Relaxed structures: Pb7S5SeTe

In Pb7S5SeTe, every Pb atom was replaced by Ge or Sn. Each began in the structure of Pb7S5SeTe, and the atoms and the lattice relaxed within its symmetry.

Pb7S5SeTe (R3m), relaxed in PBE0 (our DFT code):
{"group": "R3m", "cell": {"a": 4.295, "c": 73.733}, "sites": [["Pb", "3a", 0, 0, 0.1439], ["Pb", "3a", 0, 0, 0.285], ["Pb", "3a", 0, 0, 0.4317], ["Pb", "3a", 0, 0, 0.5724], ["Pb", "3a", 0, 0, 0.7098], ["Pb", "3a", 0, 0, 0.8598], ["Pb", "3a", 0, 0, 0.9975], ["S", "3a", 0, 0, 0.216], ["S", "3a", 0, 0, 0.3538], ["S", "3a", 0, 0, 0.6412], ["S", "3a", 0, 0, 0.7877], ["S", "3a", 0, 0, 0.9287], ["Se", "3a", 0, 0, 0.5018], ["Te", "3a", 0, 0, 0.0707]]}

Pb7S5SeTe (R3m), relaxed in HSE06 (our DFT code):
{"group": "R3m", "cell": {"a": 4.294, "c": 73.713}, "sites": [["Pb", "3a", 0, 0, 0.1439], ["Pb", "3a", 0, 0, 0.285], ["Pb", "3a", 0, 0, 0.4317], ["Pb", "3a", 0, 0, 0.5724], ["Pb", "3a", 0, 0, 0.7098], ["Pb", "3a", 0, 0, 0.8598], ["Pb", "3a", 0, 0, 0.9975], ["S", "3a", 0, 0, 0.216], ["S", "3a", 0, 0, 0.3538], ["S", "3a", 0, 0, 0.6413], ["S", "3a", 0, 0, 0.7876], ["S", "3a", 0, 0, 0.9287], ["Se", "3a", 0, 0, 0.5018], ["Te", "3a", 0, 0, 0.0707]]}

Pb7S5SeTe (R3m), relaxed in LDA (CP2K):
{"group": "R3m", "cell": {"a": 4.184, "c": 71.604}, "sites": [["Pb", "3a", 0, 0, 0.144], ["Pb", "3a", 0, 0, 0.2849], ["Pb", "3a", 0, 0, 0.4318], ["Pb", "3a", 0, 0, 0.5724], ["Pb", "3a", 0, 0, 0.7096], ["Pb", "3a", 0, 0, 0.86], ["Pb", "3a", 0, 0, 0.9973], ["S", "3a", 0, 0, 0.2161], ["S", "3a", 0, 0, 0.3536], ["S", "3a", 0, 0, 0.6412], ["S", "3a", 0, 0, 0.7878], ["S", "3a", 0, 0, 0.9286], ["Se", "3a", 0, 0, 0.5019], ["Te", "3a", 0, 0, 0.0707]]}

Ge7S5SeTe (R3m), relaxed in PBE0 (our DFT code) (doubtful: it relaxed to a cell whose proportions differ from the given one's by over 8%):
{"group": "R3m", "cell": {"a": 3.833, "c": 74.316}, "sites": [["Ge", "3a", 0, 0, 0.1372], ["Ge", "3a", 0, 0, 0.2859], ["Ge", "3a", 0, 0, 0.4247], ["Ge", "3a", 0, 0, 0.5654], ["Ge", "3a", 0, 0, 0.7121], ["Ge", "3a", 0, 0, 0.853], ["Ge", "3a", 0, 0, 0.9995], ["S", "3a", 0, 0, 0.0749], ["S", "3a", 0, 0, 0.2159], ["S", "3a", 0, 0, 0.3622], ["S", "3a", 0, 0, 0.6497], ["S", "3a", 0, 0, 0.7875], ["Se", "3a", 0, 0, 0.5011], ["Te", "3a", 0, 0, 0.931]]}

Ge7S5SeTe (R3m), relaxed in HSE06 (our DFT code):
{"group": "R3m", "cell": {"a": 3.847, "c": 72.759}, "sites": [["Ge", "3a", 0, 0, 0.0004], ["Ge", "3a", 0, 0, 0.1467], ["Ge", "3a", 0, 0, 0.2878], ["Ge", "3a", 0, 0, 0.4344], ["Ge", "3a", 0, 0, 0.5751], ["Ge", "3a", 0, 0, 0.7136], ["Ge", "3a", 0, 0, 0.8626], ["S", "3a", 0, 0, 0.2128], ["S", "3a", 0, 0, 0.3506], ["S", "3a", 0, 0, 0.6381], ["S", "3a", 0, 0, 0.7843], ["S", "3a", 0, 0, 0.9254], ["Se", "3a", 0, 0, 0.4991], ["Te", "3a", 0, 0, 0.0691]]}

Ge7S5SeTe (R3m), relaxed in LDA (CP2K):
{"group": "R3m", "cell": {"a": 3.814, "c": 67.447}, "sites": [["Ge", "3a", 0, 0, 0.1459], ["Ge", "3a", 0, 0, 0.2869], ["Ge", "3a", 0, 0, 0.4339], ["Ge", "3a", 0, 0, 0.5744], ["Ge", "3a", 0, 0, 0.7115], ["Ge", "3a", 0, 0, 0.8621], ["Ge", "3a", 0, 0, 0.9992], ["S", "3a", 0, 0, 0.2142], ["S", "3a", 0, 0, 0.3513], ["S", "3a", 0, 0, 0.639], ["S", "3a", 0, 0, 0.7858], ["S", "3a", 0, 0, 0.9266], ["Se", "3a", 0, 0, 0.5002], ["Te", "3a", 0, 0, 0.0692]]}

Sn7S5SeTe (R3m), relaxed in r2SCAN (our DFT code):
{"group": "R3m", "cell": {"a": 4.19, "c": 71.575}, "sites": [["S", "3a", 0, 0, 0.0714], ["S", "3a", 0, 0, 0.2124], ["S", "3a", 0, 0, 0.3589], ["S", "3a", 0, 0, 0.6466], ["S", "3a", 0, 0, 0.7839], ["Se", "3a", 0, 0, 0.4982], ["Sn", "3a", 0, 0, 0.0026], ["Sn", "3a", 0, 0, 0.1398], ["Sn", "3a", 0, 0, 0.2903], ["Sn", "3a", 0, 0, 0.4274], ["Sn", "3a", 0, 0, 0.5682], ["Sn", "3a", 0, 0, 0.715], ["Sn", "3a", 0, 0, 0.856], ["Te", "3a", 0, 0, 0.9294]]}

Sn7S5SeTe (R3m), relaxed in PBE0 (our DFT code):
{"group": "R3m", "cell": {"a": 4.153, "c": 75.811}, "sites": [["S", "3a", 0, 0, 0.2133], ["S", "3a", 0, 0, 0.3514], ["S", "3a", 0, 0, 0.6387], ["S", "3a", 0, 0, 0.7848], ["S", "3a", 0, 0, 0.926], ["Se", "3a", 0, 0, 0.4995], ["Sn", "3a", 0, 0, 0], ["Sn", "3a", 0, 0, 0.1461], ["Sn", "3a", 0, 0, 0.2874], ["Sn", "3a", 0, 0, 0.4338], ["Sn", "3a", 0, 0, 0.5747], ["Sn", "3a", 0, 0, 0.7127], ["Sn", "3a", 0, 0, 0.862], ["Te", "3a", 0, 0, 0.0695]]}

Sn7S5SeTe (R3m), relaxed in HSE06 (our DFT code):
{"group": "R3m", "cell": {"a": 4.162, "c": 74.595}, "sites": [["S", "3a", 0, 0, 0.0736], ["S", "3a", 0, 0, 0.2148], ["S", "3a", 0, 0, 0.3609], ["S", "3a", 0, 0, 0.6483], ["S", "3a", 0, 0, 0.7863], ["Se", "3a", 0, 0, 0.5001], ["Sn", "3a", 0, 0, 0.0003], ["Sn", "3a", 0, 0, 0.1382], ["Sn", "3a", 0, 0, 0.2878], ["Sn", "3a", 0, 0, 0.4256], ["Sn", "3a", 0, 0, 0.5665], ["Sn", "3a", 0, 0, 0.7129], ["Sn", "3a", 0, 0, 0.8542], ["Te", "3a", 0, 0, 0.9304]]}

Sn7S5SeTe (R3m), relaxed in LDA (CP2K):
{"group": "R3m", "cell": {"a": 4.109, "c": 70.208}, "sites": [["S", "3a", 0, 0, 0.2158], ["S", "3a", 0, 0, 0.3529], ["S", "3a", 0, 0, 0.6407], ["S", "3a", 0, 0, 0.7874], ["S", "3a", 0, 0, 0.9282], ["Se", "3a", 0, 0, 0.5016], ["Sn", "3a", 0, 0, 0.1444], ["Sn", "3a", 0, 0, 0.2853], ["Sn", "3a", 0, 0, 0.4323], ["Sn", "3a", 0, 0, 0.5729], ["Sn", "3a", 0, 0, 0.7099], ["Sn", "3a", 0, 0, 0.8605], ["Sn", "3a", 0, 0, 0.9977], ["Te", "3a", 0, 0, 0.0704]]}

Sn7S5SeTe (R3m), held on the lattice of Pb7S5SeTe, relaxed in PBEsol (our DFT code):
{"group": "R3m", "cell": {"a": 4.247, "c": 72.789}, "sites": [["S", "3a", 0, 0, 0.2143], ["S", "3a", 0, 0, 0.3519], ["S", "3a", 0, 0, 0.6395], ["S", "3a", 0, 0, 0.7859], ["S", "3a", 0, 0, 0.9269], ["Se", "3a", 0, 0, 0.5004], ["Sn", "3a", 0, 0, 0.1455], ["Sn", "3a", 0, 0, 0.2866], ["Sn", "3a", 0, 0, 0.4333], ["Sn", "3a", 0, 0, 0.5741], ["Sn", "3a", 0, 0, 0.7113], ["Sn", "3a", 0, 0, 0.8616], ["Sn", "3a", 0, 0, 0.9991], ["Te", "3a", 0, 0, 0.0697]]}

Sn7S5SeTe (R3m), held on the lattice of Pb7S5SeTe, relaxed in PBE0 (our DFT code):
{"group": "R3m", "cell": {"a": 4.295, "c": 73.738}, "sites": [["S", "3a", 0, 0, 0.2133], ["S", "3a", 0, 0, 0.3514], ["S", "3a", 0, 0, 0.6387], ["S", "3a", 0, 0, 0.7848], ["S", "3a", 0, 0, 0.926], ["Se", "3a", 0, 0, 0.4995], ["Sn", "3a", 0, 0, 0], ["Sn", "3a", 0, 0, 0.1462], ["Sn", "3a", 0, 0, 0.2875], ["Sn", "3a", 0, 0, 0.4339], ["Sn", "3a", 0, 0, 0.5748], ["Sn", "3a", 0, 0, 0.7124], ["Sn", "3a", 0, 0, 0.8622], ["Te", "3a", 0, 0, 0.0693]]}

Sn7S5SeTe (R3m), held on the lattice of Pb7S5SeTe, relaxed in HSE06 (our DFT code):
{"group": "R3m", "cell": {"a": 4.294, "c": 73.716}, "sites": [["S", "3a", 0, 0, 0.2134], ["S", "3a", 0, 0, 0.3515], ["S", "3a", 0, 0, 0.6388], ["S", "3a", 0, 0, 0.7849], ["S", "3a", 0, 0, 0.9261], ["Se", "3a", 0, 0, 0.4996], ["Sn", "3a", 0, 0, 0.1461], ["Sn", "3a", 0, 0, 0.2874], ["Sn", "3a", 0, 0, 0.4338], ["Sn", "3a", 0, 0, 0.5747], ["Sn", "3a", 0, 0, 0.7123], ["Sn", "3a", 0, 0, 0.8621], ["Sn", "3a", 0, 0, 0], ["Te", "3a", 0, 0, 0.0693]]}

Sn7S5SeTe (R3m), held on the lattice of Pb7S5SeTe, relaxed in LDA (CP2K):
{"group": "R3m", "cell": {"a": 4.184, "c": 71.597}, "sites": [["S", "3a", 0, 0, 0.0729], ["S", "3a", 0, 0, 0.2138], ["S", "3a", 0, 0, 0.3604], ["S", "3a", 0, 0, 0.648], ["S", "3a", 0, 0, 0.7854], ["Se", "3a", 0, 0, 0.4994], ["Sn", "3a", 0, 0, 0.0012], ["Sn", "3a", 0, 0, 0.1385], ["Sn", "3a", 0, 0, 0.2889], ["Sn", "3a", 0, 0, 0.4261], ["Sn", "3a", 0, 0, 0.5668], ["Sn", "3a", 0, 0, 0.7136], ["Sn", "3a", 0, 0, 0.8546], ["Te", "3a", 0, 0, 0.9303]]}
